Relaxed structures: Ta

A uniaxial stress strained pure Ta along [001]. Positive strain is tensile. The atoms and the rest of the lattice relaxed, so that the only stress is the imposed one.

Ta (Im-3m), -1% uniaxial strain along [001], relaxed in r2SCAN (our DFT code):
{"group": "I4/mmm", "cell": {"a": 3.318, "c": 3.272}, "sites": [["Ta", "2a", 0, 0, 0]]}

Ta (Im-3m), -1% uniaxial strain along [001], relaxed in PBEsol (our DFT code):
{"group": "I4/mmm", "cell": {"a": 3.294, "c": 3.249}, "sites": [["Ta", "2a", 0, 0, 0]]}

Ta (Im-3m), -1% uniaxial strain along [001], relaxed in BEEF-vdW (VASP):
{"group": "I4/mmm", "cell": {"a": 3.337, "c": 3.29}, "sites": [["Ta", "2a", 0, 0, 0]]}

Ta (Im-3m), -1% uniaxial strain along [001], relaxed in LDA (ABINIT):
{"group": "I4/mmm", "cell": {"a": 3.259, "c": 3.214}, "sites": [["Ta", "2a", 0, 0, 0]]}

Ta (Im-3m), -1% uniaxial strain along [001], relaxed in LAK (VASP):
{"group": "I4/mmm", "cell": {"a": 3.376, "c": 3.329}, "sites": [["Ta", "2a", 0, 0, 0]]}

Ta (Im-3m), +1% uniaxial strain along [001], relaxed in r2SCAN (our DFT code):
{"group": "I4/mmm", "cell": {"a": 3.292, "c": 3.338}, "sites": [["Ta", "2a", 0, 0, 0]]}

Ta (Im-3m), +1% uniaxial strain along [001], relaxed in PBEsol (our DFT code):
{"group": "I4/mmm", "cell": {"a": 3.269, "c": 3.314}, "sites": [["Ta", "2a", 0, 0, 0]]}

Ta (Im-3m), +1% uniaxial strain along [001], relaxed in BEEF-vdW (VASP):
{"group": "I4/mmm", "cell": {"a": 3.311, "c": 3.357}, "sites": [["Ta", "2a", 0, 0, 0]]}

Ta (Im-3m), +1% uniaxial strain along [001], relaxed in LDA (ABINIT):
{"group": "I4/mmm", "cell": {"a": 3.235, "c": 3.279}, "sites": [["Ta", "2a", 0, 0, 0]]}

Ta (Im-3m), +1% uniaxial strain along [001], relaxed in LAK (VASP):
{"group": "I4/mmm", "cell": {"a": 3.349, "c": 3.396}, "sites": [["Ta", "2a", 0, 0, 0]]}

Ta (Im-3m), +2% uniaxial strain along [001], relaxed in r2SCAN (our DFT code):
{"group": "I4/mmm", "cell": {"a": 3.279, "c": 3.371}, "sites": [["Ta", "2a", 0, 0, 0]]}

Ta (Im-3m), +2% uniaxial strain along [001], relaxed in PBEsol (our DFT code):
{"group": "I4/mmm", "cell": {"a": 3.258, "c": 3.347}, "sites": [["Ta", "2a", 0, 0, 0]]}

Ta (Im-3m), +2% uniaxial strain along [001], relaxed in BEEF-vdW (VASP):
{"group": "I4/mmm", "cell": {"a": 3.298, "c": 3.39}, "sites": [["Ta", "2a", 0, 0, 0]]}

Ta (Im-3m), +2% uniaxial strain along [001], relaxed in LDA (ABINIT):
{"group": "I4/mmm", "cell": {"a": 3.224, "c": 3.312}, "sites": [["Ta", "2a", 0, 0, 0]]}

Ta (Im-3m), +2% uniaxial strain along [001], relaxed in LAK (VASP):
{"group": "I4/mmm", "cell": {"a": 3.336, "c": 3.43}, "sites": [["Ta", "2a", 0, 0, 0]]}

Ta (Im-3m), +2% uniaxial strain along [001], other dimensions held, relaxed in r2SCAN (our DFT code):
{"group": "I4/mmm", "cell": {"a": 3.305, "c": 3.371}, "sites": [["Ta", "2a", 0, 0, 0]]}

Ta (Im-3m), +2% uniaxial strain along [001], other dimensions held, relaxed in PBEsol (our DFT code):
{"group": "I4/mmm", "cell": {"a": 3.281, "c": 3.347}, "sites": [["Ta", "2a", 0, 0, 0]]}

Ta (Im-3m), +2% uniaxial strain along [001], other dimensions held, relaxed in BEEF-vdW (VASP):
{"group": "I4/mmm", "cell": {"a": 3.324, "c": 3.39}, "sites": [["Ta", "2a", 0, 0, 0]]}

Ta (Im-3m), +2% uniaxial strain along [001], other dimensions held, relaxed in LDA (ABINIT):
{"group": "I4/mmm", "cell": {"a": 3.247, "c": 3.312}, "sites": [["Ta", "2a", 0, 0, 0]]}

Ta (Im-3m), +2% uniaxial strain along [001], other dimensions held, relaxed in LAK (VASP):
{"group": "I4/mmm", "cell": {"a": 3.363, "c": 3.43}, "sites": [["Ta", "2a", 0, 0, 0]]}
